Trigonal CaPtWO6 from first principles

CaPtWO6 was built from SrPtWO6 (P312) by replacing Sr by Ca.

Method
HSE06: hybrid DFT (our DFT code), gave the structure
r2SCAN: meta-GGA DFT (our DFT code), relaxed for itself
r2SCAN0+SOC: hybrid DFT (our DFT code), relaxed for itself
RPA@r2SCAN: random-phase approximation (VASP), at the HSE06 geometry

Computing times, on virtual CPUs of a shared AMD EPYC server
Method | k-points | One run
HSE06 (our DFT code) | 5×5×5 | 52 s on 2 CPUs
r2SCAN (our DFT code) | 5×5×5 | 28 s on 1 CPU
TASK (GPAW) | 5×5×5 | not given
mBJ (VASP) | 5×5×5 | not given
r2SCAN0+SOC (our DFT code) | 3×3×3 | 3 min on 2 CPUs
RPA@r2SCAN (VASP) | n/a | not given
One run is the wall time to compute the 9-atom cell from scratch, at fixed geometry with those k-points, plus any analysis of its bands, orbitals and charges, which differs between methods. Semilocal runs correct the energies, forces and stresses of r2SCAN0+SOC (our DFT code) for a coarse k-mesh, and a single run's time leaves them out. The RPA's time for a cell covers about twenty starts of its program, on the primitive cell and several k-meshes, which count as one run.

The RPA's numerical error is about 5 meV per atom in a crystal with a clear gap and 15 in one without, or at times three times that, so it doesn't resolve smaller differences. r2SCAN0 is a global hybrid on r2SCAN. r2SCAN0 typically makes a semiconductor's gap 0.7 eV too wide.

Properties
Property | HSE06 | r2SCAN | r2SCAN0+SOC | RPA@r2SCAN
Band gap (eV) | 3.61 | 2.35 | 4.32 | n/a
Formation energy (eV/atom) | −1.854 | −2.014 | n/a | −1.919
Volume per atom (Å³) | 12.99 | 12.99 | 12.77 | n/a
Harmonic-mean hole mass (m_e) | n/a | 2.03 | n/a | n/a
Highest TO phonon at Γ (cm⁻¹) | 794 | 767 | n/a | n/a

In HSE06 the gap is nearly direct. mBJ in the program VASP disagrees on the harmonic-mean hole mass, giving 2.63 m_e.

Stability
At 0 K, HSE06 finds no imaginary vibration at the zone centre.

Structure
The crystal is trigonal (P312). Its primitive cell in extended XYZ format, in Å:
9
Lattice="5.1809 0 0 -2.5904 4.4868 0 0 0 5.0301" pbc="T T T"
O 1.9 0.057 1.454
O 4.181 1.617 1.454
O 1.69 2.812 1.454
O 3.491 2.812 3.576
O 3.28 0.057 3.576
O 1 1.617 3.576
Ca 0 0 0
W 2.59 1.496 2.515
Pt 0 2.991 2.515

Ca has 6 O at 2.39 Å; Pt has 6 O at 2.00 Å; W has 6 O at 1.92 Å.